Monoclinic Zr6MoAg from first principles

The starting structure is a calculated one from the Alexandria database (agm005822917).

Our DFT code relaxed the cell in r2SCAN, with our DFT code's soft PAW datasets, plane waves to 500 eV, Gaussian smearing of 0.1 eV. That geometry also served for the hybrid HSE06 (our DFT code). A copy was also relaxed with PBEsol (our DFT code) and the machine-learned potential PET-OMat-S.

Computing times, on virtual CPUs of a shared AMD EPYC server
Method | k-points | One run
r2SCAN (our DFT code) | 8×8×5 | 74 s on 2 CPUs
r2SCAN (VASP) | 8×8×5 | not given
PBEsol (our DFT code) | 8×8×5 | 59 s on 1 CPU
r2SCAN+SOC (our DFT code) | 8×8×5 | 2.6 min on 4 CPUs
HSE06 (our DFT code) | 8×8×5 | 93 s on 8 CPUs
PET-OMat-S | n/a | under 1 s on 1 CPU
One run is the wall time to compute the 8-atom cell from scratch, at fixed geometry with those k-points, plus any analysis of its bands, orbitals and charges, which differs between methods.

To within 0.02 Å, the relaxed crystal has the higher symmetry I4/mmm. In a test of crystals so near a higher symmetry, about one in twenty had stopped over 1 meV per atom short of its minimum. HSE06 tends to make a metal's bands too wide and its moments too large, so a GGA is often nearer to measurement. The density of states is a broadened average over interpolated bands, and can be 20% or more from the value at the Fermi level itself.

The crystal is monoclinic (C2/m). Its primitive cell in POSCAR format:
Zr6MoAg
1.0
0.0003 -4.7145 0.0005
-4.7145 0.0003 -0.0005
-2.3583 2.3583 -7.6169
Zr Mo Ag
6 1 1
Direct
0.7558 0.2442 0.5115
0.2442 0.7558 0.4885
0.3878 0.1122 0.7757
0.6122 0.8878 0.2243
0.8878 0.6122 0.7757
0.1122 0.3878 0.2243
0 0 0
0.5 0.5 0

At 0 K, PBEsol finds no imaginary vibration at the zone centre.

Property | r2SCAN | HSE06 | PBEsol | PET-OMat-S
Formation energy (eV/atom) | 0.001 | n/a | −0.028 | −0.007
Volume per atom (Å³) | 21.16 | n/a | 20.35 | 21.26
Bulk modulus (GPa) | n/a | n/a | 115 | 101
Density of states at E_F (states/eV per atom) | 1.00 | 0.82 | 1.02 | n/a
Shear modulus (GPa) | n/a | n/a | 42 | 35
Debye temperature from elasticity (K) | n/a | n/a | 287 | 262
Highest phonon at Γ (cm⁻¹) | n/a | n/a | 189 | 180

It has no band gap in r2SCAN, and the states at the Fermi level are mainly Zr d. It has none in HSE06 either. The force field EAM has no result, as it relaxes the parent to another structure.